Computed properties of Pd2FePt3Co2Ni2 (I4mm)

This crystal was built from MnFe2CoNi (P4mm; itself made from Fe3Ni2 by substitution) by replacing Mn by Pd, then replacing 75% of the Fe by Pt in an ordered pattern.

Structure relaxed by PBEsol in a DFT program. Also run on that structure: r2SCAN. Relaxed separately: the machine-learned potential PET-OMat-S.

Computing times, on virtual CPUs of a shared Intel Xeon server
Method | k-points | One run
PBEsol | 9×9×9 | 5 min on 8 CPUs
r2SCAN | 9×9×9 | 3.1 min on 12 CPUs
PET-OMat-S | n/a | under 1 s on 1 CPU
PBEsol+DMFT (w2dynamics) | 10×10×10 | not given
One run is the wall time to compute the 20-atom cell from scratch, at fixed geometry with those k-points, plus any analysis of its bands, orbitals and charges, which differs between methods. DMFT's k-points and times are for primitive cells, which can have fewer atoms, and one run covers its bands and all the iterations of its loop.

The density of states is a broadened average over interpolated bands, and can be 20% or more from the value at the Fermi level itself. The spins were started parallel, and another order may lie lower.

Tetragonal, I4mm (No. 107), with a = 3.746 Å, c = 36.666 Å
Pd 2a (0, 0, 0.4446), 2a (0, 0, 0.9444), 4b (0, 1/2, 0.0005)
Pt 2a (0, 0, 0.0571), 2a (0, 0, 0.5565), 2a (0, 0, 0.1535), 2a (0, 0, 0.7485), 2a (0, 0, 0.3461), 2a (0, 0, 0.8459)
Fe 2a (0, 0, 0.6544), 2a (0, 0, 0.2486)
Co 4b (0, 1/2, 0.2011), 4b (0, 1/2, 0.2966)
Ni 4b (0, 1/2, 0.1063), 4b (0, 1/2, 0.3957)

At 0 K, PET-OMat-S finds no imaginary vibration in a supercell of 80 atoms. Its PBEsol energy of mixing from PdFe2CoNi and PdPt2CoNi in the P4mm structure is −6 meV/atom.

Property | PBEsol | PET-OMat-S | r2SCAN
Formation energy (eV/atom) | −0.050 | −0.069 | n/a
Spin moment per atom (μB) | 0.90 | n/a | 1.01
Volume per atom (Å³) | 12.86 | 13.38 | n/a
Bulk modulus (GPa) | n/a | 182 | n/a
Density of states within 0.4 eV of E_F (states/eV per atom) | 1.29 | n/a | 0.96

It has no band gap in PBEsol, and the states at the Fermi level are mainly Ni d, Co d, Pd d and Pt d. The force field EAM has no result, as it relaxes the crystal to another structure. Dynamical mean-field theory (PBEsol+DMFT in w2dynamics; U = 7.3 eV and J = 0.88 eV on Co d; U = 6.6 eV and J = 0.82 eV on Fe d; U = 8.5 eV and J = 0.93 eV on Ni d; U = 5.1 eV and J = 0.7 eV on Pd d) describes the paramagnet at 600 K. Such results depend on U and J. The paramagnet is a metal whose carriers scatter off the localised d electrons of Fe, so no mass enhancement is given. It has unscreened d moments of up to 2.6 μB.